Relaxed structures: Li2AgSn

In Li2AgSn, every Sn atom was replaced by Ge, In or Bi. Each began in the structure of Li2AgSn, and the atoms and the lattice relaxed within its symmetry.

Li2AgSn (Fm-3m), relaxed in PBEsol (GPAW):
{"group": "Fm-3m", "cell": {"a": 6.429}, "sites": [["Ag", "4a", 0, 0, 0], ["Li", "8c", 0.25, 0.25, 0.25], ["Sn", "4b", 0, 0, 0.5]]}

Li2AgSn (Fm-3m), relaxed in rVV10 (VASP):
{"group": "Fm-3m", "cell": {"a": 6.573}, "sites": [["Ag", "4a", 0, 0, 0], ["Li", "8c", 0.25, 0.25, 0.25], ["Sn", "4b", 0, 0, 0.5]]}

Li2AgGe (Fm-3m), relaxed in PBEsol (GPAW):
{"group": "Fm-3m", "cell": {"a": 6.18}, "sites": [["Ag", "4a", 0, 0, 0], ["Ge", "4b", 0, 0, 0.5], ["Li", "8c", 0.25, 0.25, 0.25]]}

Li2AgGe (Fm-3m), relaxed in LDA (SIESTA):
{"group": "Fm-3m", "cell": {"a": 6.062}, "sites": [["Ag", "4a", 0, 0, 0], ["Ge", "4b", 0, 0, 0.5], ["Li", "8c", 0.25, 0.25, 0.25]]}

Li2AgIn (Fm-3m), relaxed in rVV10 (VASP):
{"group": "Fm-3m", "cell": {"a": 6.548}, "sites": [["Ag", "4a", 0, 0, 0], ["In", "4b", 0, 0, 0.5], ["Li", "8c", 0.25, 0.25, 0.25]]}

Li2AgIn (Fm-3m), relaxed in r2SCAN (GPAW):
{"group": "Fm-3m", "cell": {"a": 6.467}, "sites": [["Ag", "4a", 0, 0, 0], ["In", "4b", 0, 0, 0.5], ["Li", "8c", 0.25, 0.25, 0.25]]}

Li2AgIn (Fm-3m), relaxed in LDA (SIESTA):
{"group": "Fm-3m", "cell": {"a": 6.272}, "sites": [["Ag", "4a", 0, 0, 0], ["In", "4b", 0, 0, 0.5], ["Li", "8c", 0.25, 0.25, 0.25]]}

Li2AgBi (Fm-3m), unstable to distortion according to a learned potential, relaxed in PBEsol (GPAW):
{"group": "Fm-3m", "cell": {"a": 6.621}, "sites": [["Ag", "4a", 0, 0, 0], ["Bi", "4b", 0, 0, 0.5], ["Li", "8c", 0.25, 0.25, 0.25]]}

Li2AgBi (Fm-3m), held on the lattice of Li2AgSn, relaxed in PBEsol (GPAW):
{"group": "Fm-3m", "cell": {"a": 6.429}, "sites": [["Ag", "4a", 0, 0, 0], ["Bi", "4b", 0, 0, 0.5], ["Li", "8c", 0.25, 0.25, 0.25]]}

Li2AgBi (Fm-3m), held on the lattice of Li2AgSn, relaxed in LDA (SIESTA):
{"group": "Fm-3m", "cell": {"a": 6.301}, "sites": [["Ag", "4a", 0, 0, 0], ["Bi", "4b", 0, 0, 0.5], ["Li", "8c", 0.25, 0.25, 0.25]]}
